Relaxed structures: Zr10SiAsSb6

A uniaxial stress strained Zr10SiAsSb6 along [0001]. Positive strain is tensile. The atoms and the rest of the lattice relaxed, so that the only stress is the imposed one.

Zr10SiAsSb6 (P-31m), relaxed in r2SCAN (VASP):
{"group": "P-31m", "cell": {"a": 8.647, "c": 5.875}, "sites": [["As", "1a", 0, 0, 0], ["Sb", "6k", 0, 0.3956, 0.7497], ["Si", "1b", 0, 0, 0.5], ["Zr", "2c", "1/3", "2/3", 0], ["Zr", "2d", "1/3", "2/3", 0.5], ["Zr", "6k", 0, 0.2618, 0.2528]]}

Zr10SiAsSb6 (P-31m), -1% uniaxial strain along [0001], relaxed in LDA (VASP):
{"group": "P-31m", "cell": {"a": 8.536, "c": 5.717}, "sites": [["As", "1a", 0, 0, 0], ["Sb", "6k", 0, 0.3944, 0.7497], ["Si", "1b", 0, 0, 0.5], ["Zr", "2c", "1/3", "2/3", 0], ["Zr", "2d", "1/3", "2/3", 0.5], ["Zr", "6k", 0, 0.2629, 0.2516]]}

Zr10SiAsSb6 (P-31m), +1% uniaxial strain along [0001], relaxed in LDA (VASP):
{"group": "P-31m", "cell": {"a": 8.496, "c": 5.833}, "sites": [["As", "1a", 0, 0, 0], ["Sb", "6k", 0, 0.3949, 0.7495], ["Si", "1b", 0, 0, 0.5], ["Zr", "2c", "1/3", "2/3", 0], ["Zr", "2d", "1/3", "2/3", 0.5], ["Zr", "6k", 0, 0.262, 0.252]]}

Zr10SiAsSb6 (P-31m), +2% uniaxial strain along [0001], relaxed in LDA (VASP):
{"group": "P-31m", "cell": {"a": 8.476, "c": 5.89}, "sites": [["As", "1a", 0, 0, 0], ["Sb", "6k", 0, 0.3952, 0.7494], ["Si", "1b", 0, 0, 0.5], ["Zr", "2c", "1/3", "2/3", 0], ["Zr", "2d", "1/3", "2/3", 0.5], ["Zr", "6k", 0, 0.2614, 0.2522]]}

Zr10SiAsSb6 (P-31m), +2% uniaxial strain along [0001], relaxed in r2SCAN (VASP):
{"group": "P-31m", "cell": {"a": 8.607, "c": 5.992}, "sites": [["As", "1a", 0, 0, 0], ["Sb", "6k", 0, 0.3962, 0.7496], ["Si", "1b", 0, 0, 0.5], ["Zr", "2c", "1/3", "2/3", 0], ["Zr", "2d", "1/3", "2/3", 0.5], ["Zr", "6k", 0, 0.2606, 0.2536]]}

Zr10SiAsSb6 (P-31m), +2% uniaxial strain along [0001], other dimensions held, relaxed in LDA (VASP):
{"group": "P-31m", "cell": {"a": 8.516, "c": 5.89}, "sites": [["As", "1a", 0, 0, 0], ["Sb", "6k", 0, 0.3953, 0.7495], ["Si", "1b", 0, 0, 0.5], ["Zr", "2c", "1/3", "2/3", 0], ["Zr", "2d", "1/3", "2/3", 0.5], ["Zr", "6k", 0, 0.2614, 0.2522]]}
